Relaxed structures: Ca2ZnN2

Biaxial strain was applied to Ca2ZnN2 in the (001) plane. Positive strain is tensile. The atoms and the rest of the lattice relaxed, so that the only stress is the imposed one.

Ca2ZnN2 (I4/mmm), relaxed in PBEsol (VASP):
{"group": "I4/mmm", "cell": {"a": 3.55, "c": 12.462}, "sites": [["Ca", "4e", 0, 0, 0.337], ["N", "4e", 0, 0, 0.1463], ["Zn", "2a", 0, 0, 0]]}

Ca2ZnN2 (I4/mmm), -0.8% biaxial strain in the (001) plane, relaxed in PBEsol (VASP):
{"group": "I4/mmm", "cell": {"a": 3.521, "c": 12.5}, "sites": [["Ca", "4e", 0, 0, 0.337], ["N", "4e", 0, 0, 0.1459], ["Zn", "2a", 0, 0, 0]]}

Ca2ZnN2 (I4/mmm), -0.8% biaxial strain in the (001) plane, relaxed in PBE (GPAW):
{"group": "I4/mmm", "cell": {"a": 3.568, "c": 12.655}, "sites": [["Ca", "4e", 0, 0, 0.3369], ["N", "4e", 0, 0, 0.1457], ["Zn", "2a", 0, 0, 0]]}

Ca2ZnN2 (I4/mmm), +0.8% biaxial strain in the (001) plane, relaxed in PBEsol (VASP):
{"group": "I4/mmm", "cell": {"a": 3.578, "c": 12.426}, "sites": [["Ca", "4e", 0, 0, 0.3369], ["N", "4e", 0, 0, 0.1467], ["Zn", "2a", 0, 0, 0]]}

Ca2ZnN2 (I4/mmm), +0.8% biaxial strain in the (001) plane, relaxed in PBE (GPAW):
{"group": "I4/mmm", "cell": {"a": 3.626, "c": 12.578}, "sites": [["Ca", "4e", 0, 0, 0.3367], ["N", "4e", 0, 0, 0.1464], ["Zn", "2a", 0, 0, 0]]}

Ca2ZnN2 (I4/mmm), +1.6% biaxial strain in the (001) plane, relaxed in PBEsol (VASP):
{"group": "I4/mmm", "cell": {"a": 3.607, "c": 12.393}, "sites": [["Ca", "4e", 0, 0, 0.3368], ["N", "4e", 0, 0, 0.147], ["Zn", "2a", 0, 0, 0]]}

Ca2ZnN2 (I4/mmm), +1.6% biaxial strain in the (001) plane, relaxed in PBE (GPAW):
{"group": "I4/mmm", "cell": {"a": 3.655, "c": 12.543}, "sites": [["Ca", "4e", 0, 0, 0.3365], ["N", "4e", 0, 0, 0.1468], ["Zn", "2a", 0, 0, 0]]}

Ca2ZnN2 (I4/mmm), +1.6% biaxial strain in the (001) plane, other dimensions held, relaxed in PBEsol (VASP):
{"group": "I4/mmm", "cell": {"a": 3.607, "c": 12.462}, "sites": [["Ca", "4e", 0, 0, 0.3366], ["N", "4e", 0, 0, 0.1466], ["Zn", "2a", 0, 0, 0]]}

Ca2ZnN2 (I4/mmm), +1.6% biaxial strain in the (001) plane, other dimensions held, relaxed in PBE (GPAW):
{"group": "I4/mmm", "cell": {"a": 3.655, "c": 12.616}, "sites": [["Ca", "4e", 0, 0, 0.3363], ["N", "4e", 0, 0, 0.1464], ["Zn", "2a", 0, 0, 0]]}
